Relaxed structures: Fe2Co3Ge

Films of Fe2Co3Ge with (10-10) faces were cut to different thicknesses. Each has the bulk's composition, and bare surfaces. Indices refer to the conventional cell of the ordered crystal (P-3m1). The in-plane lattice was held at the bulk's, and all atoms relaxed.

The (10-10) surface of Fe2Co3Ge (P-3m1), 3.4 Å film, spin-polarized, relaxed in r2SCAN:
12
Lattice="4.0252 0 0 0 9.8889 0 0 0 15.2947" pbc="T T F"
Fe 0 1.58 6.534
Co 0 4.08 6.542
Ge 0 6.508 6.486
Co 0 8.96 6.646
Fe 2.013 0 7.647
Co 2.013 2.441 7.568
Fe 2.013 4.944 7.647
Co 2.013 7.448 7.727
Co 0 0.929 8.649
Ge 0 3.38 8.809
Co 0 5.809 8.753
Fe 0 8.309 8.761

The (10-10) surface of Fe2Co3Ge (P-3m1), 3.4 Å film, spin-polarized, relaxed in PBEsol:
12
Lattice="3.9772 0 0 0 9.782 0 0 0 15.2947" pbc="T T F"
Ge 0 6.429 6.444
Fe 0 1.551 6.502
Co 0 4.009 6.631
Co 0 8.84 6.7
Fe 1.989 0 7.647
Co 1.989 2.446 7.558
Fe 1.989 4.891 7.647
Co 1.989 7.336 7.737
Co 0 0.942 8.594
Co 0 5.773 8.663
Fe 0 8.231 8.793
Ge 0 3.353 8.851

The (10-10) surface of Fe2Co3Ge (P-3m1), 6.9 Å film, spin-polarized, relaxed in r2SCAN:
24
Lattice="4.0252 0 0 0 9.8889 0 0 0 18.7367" pbc="T T F"
Ge 0 6.518 6.491
Fe 0 1.581 6.559
Co 0 4.081 6.585
Co 0 8.996 6.606
Fe 2.013 0.03 7.556
Co 2.013 2.476 7.567
Fe 2.013 4.983 7.563
Co 2.013 7.468 7.639
Co 0 0.785 8.789
Ge 0 3.294 8.83
Co 0 5.748 8.84
Fe 0 8.236 8.808
Fe 2.013 1.653 9.929
Co 2.013 4.141 9.897
Ge 2.013 6.595 9.906
Co 2.013 9.104 9.948
Co 0 2.421 11.097
Fe 0 4.906 11.174
Co 0 7.413 11.17
Fe 0 9.859 11.18
Co 2.013 0.893 12.131
Ge 2.013 3.371 12.246
Co 2.013 5.808 12.152
Fe 2.013 8.308 12.178

The (10-10) surface of Fe2Co3Ge (P-3m1), 6.9 Å film, spin-polarized, relaxed in PBEsol:
24
Lattice="3.9772 0 0 0 9.782 0 0 0 18.7367" pbc="T T F"
Fe 0 1.524 6.576
Ge 0 6.419 6.582
Co 0 4.023 6.679
Co 0 8.884 6.712
Fe 1.989 0.019 7.544
Fe 1.989 4.922 7.497
Co 1.989 2.423 7.578
Co 1.989 7.335 7.672
Co 0 0.757 8.806
Ge 0 3.232 8.837
Fe 0 8.135 8.841
Co 0 5.661 8.892
Co 1.989 4.121 9.845
Fe 1.989 1.647 9.896
Ge 1.989 6.55 9.899
Co 1.989 9.025 9.931
Co 0 2.446 11.065
Fe 0 4.86 11.24
Co 0 7.359 11.159
Fe 0 9.763 11.193
Co 1.989 0.898 12.024
Co 1.989 5.759 12.058
Ge 1.989 3.363 12.154
Fe 1.989 8.258 12.161

The (10-10) surface of Fe2Co3Ge (P-3m1), 10.3 Å film, spin-polarized, relaxed in r2SCAN:
36
Lattice="4.0252 0 0 0 9.8889 0 0 0 22.1787" pbc="T T F"
Fe 0 1.581 6.529
Ge 0 6.513 6.454
Co 0 4.095 6.558
Co 0 9.001 6.578
Fe 2.013 0.017 7.54
Co 2.013 2.46 7.562
Fe 2.013 4.976 7.556
Co 2.013 7.457 7.615
Co 0 0.793 8.768
Ge 0 3.308 8.785
Co 0 5.762 8.811
Fe 0 8.234 8.77
Fe 2.013 1.646 9.913
Co 2.013 4.126 9.926
Ge 2.013 6.603 9.915
Co 2.013 9.099 9.932
Fe 0 0 11.089
Co 0 2.449 11.075
Fe 0 4.944 11.089
Co 0 7.44 11.104
Co 2.013 0.789 12.247
Ge 2.013 3.286 12.264
Co 2.013 5.762 12.252
Fe 2.013 8.243 12.266
Fe 0 1.655 13.409
Co 0 4.127 13.368
Ge 0 6.581 13.393
Co 0 9.096 13.411
Co 2.013 2.432 14.564
Fe 2.013 4.913 14.623
Co 2.013 7.429 14.617
Fe 2.013 9.872 14.639
Co 0 0.888 15.6
Co 0 5.794 15.621
Fe 0 8.308 15.65
Ge 0 3.376 15.725

The (10-10) surface of Fe2Co3Ge (P-3m1), 10.3 Å film, spin-polarized, relaxed in PBEsol:
36
Lattice="3.9772 0 0 0 9.782 0 0 0 22.1787" pbc="T T F"
Ge 0 6.433 6.532
Fe 0 1.535 6.576
Co 0 4.022 6.665
Co 0 8.888 6.684
Fe 1.989 0.009 7.549
Fe 1.989 4.907 7.515
Co 1.989 2.411 7.621
Co 1.989 7.324 7.683
Co 0 0.787 8.799
Ge 0 3.255 8.821
Co 0 5.7 8.849
Fe 0 8.163 8.803
Fe 1.989 1.609 9.925
Co 1.989 4.094 9.948
Ge 1.989 6.532 9.929
Co 1.989 8.995 9.938
Fe 0 0 11.089
Co 0 2.44 11.075
Fe 0 4.891 11.089
Co 0 7.342 11.104
Co 1.989 0.787 12.241
Ge 1.989 3.25 12.25
Co 1.989 5.688 12.23
Fe 1.989 8.173 12.254
Co 0 4.082 13.33
Fe 0 1.619 13.376
Ge 0 6.527 13.358
Co 0 8.995 13.38
Co 1.989 2.458 14.496
Co 1.989 7.371 14.557
Fe 1.989 9.773 14.629
Fe 1.989 4.875 14.664
Co 0 0.894 15.495
Co 0 5.76 15.513
Ge 0 3.349 15.647
Fe 0 8.247 15.603
